Crystal record: LuTiB2O6 (R-3)

This crystal was built from LuBO3 (R-3c) by replacing 50% of the Lu by Ti in an ordered pattern.

Structure relaxed by PBE in the program VASP. Relaxed separately: the machine-learned potential SevenNet-l3i5.

Computing times, on virtual CPUs of a shared server
Method | k-points | One run
PBE (VASP) | 8×8×8 | 3.5 min on 4 CPUs
SCAN (VASP) | 8×8×8 | 4.2 min on 8 CPUs
SevenNet-l3i5 | n/a | 1.4 s on 1 CPU
One run is the wall time to compute the 10-atom cell from scratch, at fixed geometry with those k-points, plus any analysis of its bands, orbitals and charges, which differs between methods.

PBE often misses the gap of magnetic compounds like this one. PBE (VASP): With the Lu_3 pseudopotential, Lu's bonds to O and F come out up to about 1% shorter than in all-electron runs with the same functional, and volumes up to 4% smaller. The spins were started parallel, and another order may lie lower.

The crystal is trigonal (R-3). Its primitive cell in JSON:
{"lattice_angstrom": [[-2.4071, 4.1692, 0.0], [-2.4071, -4.1692, 0.0], [2.4071, 1.3897, 5.2052]], "species": ["B", "B", "O", "O", "O", "O", "O", "O", "Ti", "Lu"], "fractional": [[0.2553, 0.5105, 0.7658], [0.7447, 0.4895, 0.2342], [0.5497, 0.5234, 0.7606], [0.2372, 0.7869, 0.7606], [0.0263, 0.789, 0.2394], [0.4503, 0.4766, 0.2394], [0.7628, 0.2131, 0.2394], [0.9737, 0.211, 0.7606], [0.0, 0.0, 0.0], [0.5, 0.0, 0.5]]}

Method | Formation energy (eV/atom) | Spin moment per atom (μB) | Volume per atom (Å³) | Bulk modulus (GPa)
PBE | −2.866 | 0.10 | 10.45 | n/a
SevenNet-l3i5 | −2.868 | n/a | 10.45 | 160

It has no band gap in PBE, and the states at the Fermi level are mainly Ti d.

At 0 K, SevenNet-l3i5 finds no imaginary vibration in a supercell of 80 atoms. Its PBE energy of mixing from LuBO3 and TiBO3 in the R-3c structure is +13 meV/atom.